Relaxed structures: RuNbO4

In RuNbO4, one O atom in 16 (next to 1 Nb and 2 Ru) was replaced by N, F or Se. All runs used one cell of 24 atoms, in which the atoms and the lattice relaxed.

N substituting for O (next to 1 Nb and 2 Ru) in RuNbO4 (P-421m), 1 in 16, relaxed in r2SCAN:
24
Lattice="-4.7839 4.7839 -0.0023 -4.7868 -4.7868 0 4.7867 0.0001 5.821" pbc="T T T"
Ru -4.699 -2.481 0.635
Ru -4.788 2.394 0.639
N -3.421 -3.759 0.703
O -6.161 -1.019 0.744
O -3.426 1.032 0.747
O -1.368 -1.026 0.756
Nb -7.107 -0.073 2.081
Nb -2.404 0.01 2.084
O -3.824 -1.436 2.179
O -5.764 1.441 2.174
O -0.958 1.43 2.179
O -3.834 3.37 2.174
O -1.436 -0.957 3.607
O -3.366 0.973 3.606
O 1.428 0.966 3.67
O -1.428 3.821 3.667
Nb -0.036 -2.357 3.753
Nb 0.045 2.349 3.751
O -1.021 -3.411 5.057
O -3.775 -1.368 5.064
O 1.017 -1.372 5.057
O -1.025 1.381 5.064
Ru 2.392 0.002 5.206
Ru -2.449 0.056 5.229

N substituting for O (next to 1 Nb and 2 Ru) in RuNbO4 (P-421m), 1 in 16, relaxed in PBEsol:
24
Lattice="-4.7811 4.7811 -0.0016 -4.7851 -4.7851 0 4.7841 0.0011 5.7497" pbc="T T T"
Ru -4.711 -2.467 0.612
Ru -4.783 2.391 0.617
N -3.428 -3.749 0.703
O -6.151 -1.027 0.734
O -1.359 -1.034 0.742
O -3.429 1.037 0.735
O -3.826 -1.435 2.139
Nb -7.125 -0.053 2.052
Nb -2.399 0.006 2.056
O -5.755 1.44 2.131
O -0.957 1.433 2.139
O -3.833 3.363 2.131
O -1.435 -0.957 3.576
O -3.361 0.969 3.583
O 1.431 0.961 3.635
O -1.422 3.815 3.643
Nb -0.03 -2.362 3.707
Nb 0.031 2.362 3.702
O -1.033 -3.419 5.001
O -3.759 -1.36 5.009
O 1.027 -1.36 5.001
O -1.032 1.366 5.009
Ru 2.392 0.001 5.149
Ru -2.437 0.045 5.172

N substituting for O (next to 1 Nb and 2 Ru) in RuNbO4 (P-421m), 1 in 16, relaxed in r2SCAN+D3(BJ)-ATM:
24
Lattice="-4.7779 4.7779 -0.0023 -4.7812 -4.7812 0 4.7809 0.0003 5.8101" pbc="T T T"
Ru -4.695 -2.477 0.633
Ru -4.782 2.391 0.636
N -3.418 -3.754 0.703
O -6.152 -1.019 0.742
O -3.422 1.031 0.746
O -1.365 -1.025 0.754
Nb -7.101 -0.071 2.076
Nb -2.4 0.01 2.079
O -3.819 -1.434 2.175
O -5.757 1.439 2.168
O -0.957 1.429 2.175
O -3.83 3.367 2.168
O -1.435 -0.956 3.602
O -3.363 0.972 3.601
Nb -0.035 -2.356 3.745
O 1.427 0.964 3.662
Nb 0.043 2.348 3.743
O -1.424 3.815 3.662
O -1.021 -3.407 5.048
O 1.017 -1.369 5.048
O -3.768 -1.367 5.054
O -1.024 1.377 5.054
Ru 2.389 0.002 5.196
Ru -2.444 0.054 5.219

F substituting for O (next to 1 Nb and 2 Ru) in RuNbO4 (P-421m), 1 in 16, relaxed in r2SCAN:
24
Lattice="-4.8489 4.8489 -0.0036 -4.7847 -4.7847 0 4.819 -0.0343 5.8039" pbc="T T T"
Ru -4.871 -2.306 0.621
Ru -4.851 2.459 0.628
O -6.229 -0.948 0.736
F -3.402 -3.775 0.772
O -1.383 -1.009 0.754
O -3.449 1.056 0.768
Nb -2.43 0.038 2.063
O -3.854 -1.414 2.177
Nb -7.112 -0.065 2.224
O -5.828 1.474 2.169
O -0.978 1.462 2.177
O -3.867 3.436 2.169
O -1.424 -0.969 3.602
O 1.446 0.947 3.619
O -3.405 1.013 3.595
O -1.436 3.828 3.616
Nb 0.07 2.323 3.743
Nb 0.002 -2.395 3.753
O -3.773 -1.361 5.021
O -1.031 1.381 5.021
O -1.018 -3.427 5.053
O 1.034 -1.374 5.053
Ru -2.4 0.008 5.086
Ru 2.414 -0.021 5.185

F substituting for O (next to 1 Nb and 2 Ru) in RuNbO4 (P-421m), 1 in 16, relaxed in PBEsol:
24
Lattice="-4.8491 4.8491 -0.001 -4.7885 -4.7885 0 4.8195 -0.0309 5.7121" pbc="T T T"
Ru -4.873 -2.31 0.601
Ru -4.846 2.452 0.612
O -6.202 -0.981 0.729
O -1.369 -1.025 0.737
F -3.428 -3.755 0.751
O -3.459 1.064 0.752
Nb -2.42 0.026 2.029
O -3.855 -1.416 2.124
O -5.829 1.48 2.12
O -0.978 1.461 2.124
O -3.875 3.435 2.12
Nb -7.144 -0.039 2.154
O -1.433 -0.962 3.58
O -3.395 1.001 3.575
O 1.441 0.953 3.573
O -1.445 3.839 3.561
Nb 0.015 -2.409 3.686
Nb 0.048 2.346 3.686
O -1.027 -3.439 4.975
O -3.764 -1.355 4.957
O 1.044 -1.367 4.975
O -1.039 1.37 4.957
Ru -2.395 0.001 5.05
Ru 2.411 -0.016 5.107

F substituting for O (next to 1 Nb and 2 Ru) in RuNbO4 (P-421m), 1 in 16, relaxed in r2SCAN+D3(BJ)-ATM:
24
Lattice="-4.8427 4.8427 -0.0036 -4.7802 -4.7802 0 4.8136 -0.0335 5.7914" pbc="T T T"
Ru -4.864 -2.306 0.62
Ru -4.844 2.454 0.627
O -6.219 -0.951 0.734
F -3.4 -3.77 0.771
O -1.381 -1.009 0.752
O -3.445 1.055 0.765
Nb -2.426 0.036 2.058
O -3.85 -1.412 2.171
Nb -7.106 -0.065 2.216
O -5.822 1.472 2.163
O -0.978 1.46 2.171
O -3.862 3.432 2.163
O -1.423 -0.967 3.596
O 1.444 0.946 3.61
O -3.402 1.011 3.59
O -1.433 3.823 3.61
Nb 0.003 -2.394 3.745
Nb 0.068 2.322 3.735
O -1.018 -3.424 5.041
O -3.769 -1.359 5.011
O 1.034 -1.372 5.041
O -1.031 1.379 5.011
Ru -2.397 0.007 5.078
Ru 2.411 -0.021 5.173

Se substituting for O (next to 1 Nb and 2 Ru) in RuNbO4 (P-421m), 1 in 16, relaxed in r2SCAN:
24
Lattice="-4.9282 4.9282 -0.0562 -4.7474 -4.7474 0 4.871 -0.1237 6.0237" pbc="T T T"
Ru -4.953 -2.168 0.64
Ru -4.867 2.493 0.648
O -6.387 -0.734 0.704
Se -3.403 -3.718 0.767
O -1.384 -0.989 0.786
O -3.461 1.088 0.778
Nb -2.474 0.1 2.144
O -5.777 1.463 2.24
O -3.836 3.404 2.24
O -3.936 -1.306 2.287
O -1.068 1.562 2.287
Nb -6.968 -0.153 2.442
O -1.357 -1.016 3.534
O -3.437 1.063 3.615
O 1.534 0.839 3.74
Nb 0.144 2.229 3.835
Nb -0.002 -2.372 3.858
O -1.397 3.771 3.91
O -3.715 -1.442 5.118
Ru -2.4 0.027 5.109
O -0.932 1.342 5.118
O -1.023 -3.354 5.199
O 0.981 -1.35 5.199
Ru 2.465 -0.091 5.409

Se substituting for O (next to 1 Nb and 2 Ru) in RuNbO4 (P-421m), 1 in 16, relaxed in PBEsol:
24
Lattice="-4.9348 4.9348 -0.0597 -4.7592 -4.7592 0 4.8832 -0.1239 5.9011" pbc="T T T"
Ru -4.977 -2.162 0.6
Ru -4.853 2.474 0.612
O -6.395 -0.744 0.667
O -3.454 1.074 0.749
Se -3.418 -3.72 0.764
O -1.39 -0.99 0.773
O -3.951 -1.3 2.218
Nb -2.441 0.062 2.156
O -5.783 1.454 2.159
O -1.08 1.571 2.218
O -3.834 3.403 2.159
Nb -7.02 -0.119 2.426
O -1.338 -1.042 3.457
O -3.462 1.083 3.577
O 1.515 0.864 3.657
Nb 0.03 -2.41 3.795
Nb 0.109 2.271 3.769
O -1.376 3.755 3.846
O -3.695 -1.433 5.023
Ru -2.391 0.011 4.987
O -0.947 1.315 5.023
O -1.046 -3.382 5.098
O 1.002 -1.334 5.098
Ru 2.462 -0.082 5.266

Se substituting for O (next to 1 Nb and 2 Ru) in RuNbO4 (P-421m), 1 in 16, relaxed in r2SCAN+D3(BJ)-ATM:
24
Lattice="-4.9202 4.9202 -0.056 -4.7401 -4.7401 0 4.8633 -0.1232 6.0123" pbc="T T T"
Ru -4.945 -2.165 0.639
Ru -4.859 2.489 0.646
O -6.376 -0.734 0.699
Se -3.397 -3.713 0.769
O -1.381 -0.989 0.786
O -3.457 1.087 0.775
Nb -2.469 0.099 2.138
O -5.768 1.459 2.233
O -3.829 3.398 2.233
O -3.933 -1.3 2.283
O -1.07 1.563 2.283
Nb -6.955 -0.155 2.437
O -1.356 -1.014 3.525
O -3.433 1.063 3.612
O 1.533 0.837 3.733
Nb 0.144 2.226 3.828
Nb 0 -2.37 3.851
O -1.394 3.764 3.907
O -3.708 -1.439 5.11
Ru -2.397 0.027 5.099
O -0.931 1.338 5.11
O -1.023 -3.349 5.19
O 0.979 -1.347 5.19
Ru 2.46 -0.09 5.399
